Relaxed structures: Al5AsSe4

In Al5AsSe4, a fraction x of the Se atoms was replaced by Te. Every composition used one cell of 10 atoms with 4 of these sites, and the atoms and the lattice relaxed.

Al5AsSe4 (Immm), relaxed in PBEsol (our DFT code):
{"group": "Immm", "cell": {"a": 3.776, "b": 5.351, "c": 19.034}, "sites": [["Al", "2a", 0, 0, 0], ["Al", "4i", 0, 0, 0.2016], ["Al", "4i", 0, 0, 0.4064], ["As", "2d", 0, 0.5, 0], ["Se", "4j", 0, 0.5, 0.1994], ["Se", "4j", 0, 0.5, 0.3971]]}

Al5AsSe4 (Immm), relaxed in optB88-vdW (VASP):
{"group": "Immm", "cell": {"a": 3.843, "b": 5.435, "c": 19.334}, "sites": [["Al", "2a", 0, 0, 0], ["Al", "4i", 0, 0, 0.2016], ["Al", "4i", 0, 0, 0.4068], ["As", "2d", 0, 0.5, 0], ["Se", "4j", 0, 0.5, 0.1999], ["Se", "4j", 0, 0.5, 0.3967]]}

Al5AsSe4 (Immm), relaxed in r2SCAN-L (VASP):
{"group": "Immm", "cell": {"a": 3.806, "b": 5.379, "c": 19.154}, "sites": [["Al", "2a", 0, 0, 0], ["Al", "4i", 0, 0, 0.2019], ["Al", "4i", 0, 0, 0.4072], ["As", "2d", 0, 0.5, 0], ["Se", "4j", 0, 0.5, 0.2002], ["Se", "4j", 0, 0.5, 0.3965]]}

Al5AsSe4 (Immm), relaxed in LDA (CP2K):
{"group": "Immm", "cell": {"a": 3.756, "b": 5.319, "c": 18.912}, "sites": [["Al", "2a", 0, 0, 0], ["Al", "4i", 0, 0, 0.2016], ["Al", "4i", 0, 0, 0.4065], ["As", "2d", 0, 0.5, 0], ["Se", "4j", 0, 0.5, 0.1994], ["Se", "4j", 0, 0.5, 0.3974]]}

Al5AsTeSe3 (Imm2), relaxed in r2SCAN (our DFT code):
{"group": "Imm2", "cell": {"a": 3.853, "b": 5.402, "c": 20.053}, "sites": [["Al", "2a", 0, 0, 0.0076], ["Al", "2a", 0, 0, 0.2028], ["Al", "2a", 0, 0, 0.4206], ["Al", "2a", 0, 0, 0.5952], ["Al", "2a", 0, 0, 0.7896], ["As", "2b", 0, 0.5, 0.0056], ["Se", "2b", 0, 0.5, 0.1957], ["Se", "2b", 0, 0.5, 0.6029], ["Se", "2b", 0, 0.5, 0.7873], ["Te", "2b", 0, 0.5, 0.3926]]}

Al5AsTeSe3 (Imm2), relaxed in r2SCAN-L (VASP):
{"group": "Imm2", "cell": {"a": 3.855, "b": 5.389, "c": 20.109}, "sites": [["Al", "2a", 0, 0, 0.0079], ["Al", "2a", 0, 0, 0.2029], ["Al", "2a", 0, 0, 0.4215], ["Al", "2a", 0, 0, 0.5958], ["Al", "2a", 0, 0, 0.79], ["As", "2b", 0, 0.5, 0.0056], ["Se", "2b", 0, 0.5, 0.1953], ["Se", "2b", 0, 0.5, 0.6025], ["Se", "2b", 0, 0.5, 0.7864], ["Te", "2b", 0, 0.5, 0.3921]]}

Al5AsTe2Se2 (Immm), relaxed in optB88-vdW (VASP):
{"group": "Immm", "cell": {"a": 3.947, "b": 5.557, "c": 20.444}, "sites": [["Al", "2a", 0, 0, 0], ["Al", "4i", 0, 0, 0.2115], ["Al", "4i", 0, 0, 0.4142], ["As", "2d", 0, 0.5, 0], ["Se", "4j", 0, 0.5, 0.204], ["Te", "4j", 0, 0.5, 0.3935]]}

Al5AsTe2Se2 (Immm), relaxed in r2SCAN (our DFT code):
{"group": "Immm", "cell": {"a": 3.906, "b": 5.496, "c": 20.386}, "sites": [["Al", "2a", 0, 0, 0], ["Al", "4i", 0, 0, 0.2111], ["Al", "4i", 0, 0, 0.4157], ["As", "2d", 0, 0.5, 0], ["Se", "4j", 0, 0.5, 0.2056], ["Te", "4j", 0, 0.5, 0.3938]]}

Al5AsTe2Se2 (Immm), relaxed in HSE06 (our DFT code):
{"group": "Immm", "cell": {"a": 3.884, "b": 5.473, "c": 20.266}, "sites": [["Al", "2a", 0, 0, 0], ["Al", "4i", 0, 0, 0.2113], ["Al", "4i", 0, 0, 0.4148], ["As", "2d", 0, 0.5, 0], ["Se", "4j", 0, 0.5, 0.2044], ["Te", "4j", 0, 0.5, 0.393]]}

Al5AsTe2Se2 (Immm), relaxed in LDA (CP2K):
{"group": "Immm", "cell": {"a": 3.863, "b": 5.466, "c": 19.766}, "sites": [["Al", "2a", 0, 0, 0], ["Al", "4i", 0, 0, 0.2114], ["Al", "4i", 0, 0, 0.4123], ["As", "2d", 0, 0.5, 0], ["Se", "4j", 0, 0.5, 0.2012], ["Te", "4j", 0, 0.5, 0.3942]]}

Al5AsTe3Se (Imm2), relaxed in r2SCAN (our DFT code):
{"group": "Imm2", "cell": {"a": 3.972, "b": 5.608, "c": 20.374}, "sites": [["Al", "2a", 0, 0, 0.0021], ["Al", "2a", 0, 0, 0.2141], ["Al", "2a", 0, 0, 0.415], ["Al", "2a", 0, 0, 0.5836], ["Al", "2a", 0, 0, 0.7959], ["As", "2b", 0, 0.5, 0.9982], ["Se", "2b", 0, 0.5, 0.797], ["Te", "2b", 0, 0.5, 0.1974], ["Te", "2b", 0, 0.5, 0.3958], ["Te", "2b", 0, 0.5, 0.601]]}

Al5AsTe4 (Immm), relaxed in r2SCAN (our DFT code):
{"group": "Immm", "cell": {"a": 4.016, "b": 5.728, "c": 20.432}, "sites": [["Al", "2a", 0, 0, 0], ["Al", "4i", 0, 0, 0.2044], ["Al", "4i", 0, 0, 0.4158], ["As", "2d", 0, 0.5, 0], ["Te", "4j", 0, 0.5, 0.1972], ["Te", "4j", 0, 0.5, 0.3998]]}

Al5AsTe4 (Immm), relaxed in HSE06 (our DFT code):
{"group": "Immm", "cell": {"a": 3.994, "b": 5.696, "c": 20.347}, "sites": [["Al", "2a", 0, 0, 0], ["Al", "4i", 0, 0, 0.2046], ["Al", "4i", 0, 0, 0.4155], ["As", "2d", 0, 0.5, 0], ["Te", "4j", 0, 0.5, 0.1968], ["Te", "4j", 0, 0.5, 0.3993]]}

Al5AsTe4 (Immm), relaxed in LDA (CP2K):
{"group": "Immm", "cell": {"a": 3.965, "b": 5.653, "c": 20.176}, "sites": [["Al", "2a", 0, 0, 0], ["Al", "4i", 0, 0, 0.2044], ["Al", "4i", 0, 0, 0.4152], ["As", "2d", 0, 0.5, 0], ["Te", "4j", 0, 0.5, 0.1965], ["Te", "4j", 0, 0.5, 0.3994]]}
